Computed properties of YZrCu2Sn2 (P-6m2)

This crystal was modelled from YZrCu2Ga2 (P-6m2) by replacing Ga by Sn.

Our DFT code relaxed the cell in r2SCAN, with our DFT code's soft PAW datasets, plane waves to 500 eV, Gaussian smearing of 0.1 eV. A copy was also relaxed with the hybrid HSE06 (our DFT code) and PBEsol (our DFT code).

Computing times, on virtual CPUs of a shared AMD EPYC server
Method | k-points | One run
r2SCAN (our DFT code) | 10×10×6 | 50 s on 1 CPU
r2SCAN (VASP) | 10×10×6 | not given
PBEsol (our DFT code) | 10×10×6 | 33 s on 1 CPU
r2SCAN+SOC (our DFT code) | 10×10×6 | 1.9 min on 1 CPU
HSE06 (our DFT code) | 8×8×5 | 73 s on 6 CPUs
One run is the wall time to compute the 6-atom cell from scratch, at fixed geometry with those k-points, plus any analysis of its bands, orbitals and charges, which differs between methods.

HSE06 tends to make a metal's bands too wide and its moments too large, so a GGA is often nearer to measurement. The density of states is a broadened average over interpolated bands, and can be 20% or more from the value at the Fermi level itself.

Property | Method and value
Formation energy (eV/atom) | r2SCAN gives −0.541, HSE06 gives −0.562, PBEsol gives −0.551
Volume per atom (Å³) | r2SCAN gives 20.31, HSE06 gives 20.32, PBEsol gives 19.70
Bulk modulus (GPa) | HSE06 gives 93, PBEsol gives 98
Density of states at E_F (states/eV per atom) | r2SCAN gives 0.34, HSE06 gives 0.31, PBEsol gives 0.37
Shear modulus (GPa) | HSE06 gives 58, PBEsol gives 56
Debye temperature from elasticity (K) | HSE06 gives 337, PBEsol gives 332

It has no band gap in r2SCAN. It has none in HSE06 either. SOGGA11 in the program VASP disagrees on the volume per atom, giving 21.89 Å³.

At 0 K, r2SCAN finds no imaginary vibration at the zone centre.

data_YZrCu2Sn2
_symmetry_space_group_name_H-M 'P-6m2'
_symmetry_Int_Tables_number 187
_cell_length_a 4.401
_cell_length_b 4.401
_cell_length_c 7.263
_cell_angle_alpha 90
_cell_angle_beta 90
_cell_angle_gamma 120
loop_
_atom_site_label
_atom_site_fract_x
_atom_site_fract_y
_atom_site_fract_z
Cu1 0.3333 0.6667 0.3226
Sn1 0.6667 0.3333 0.2536
Y1 0 0 0
Zr1 0 0 0.5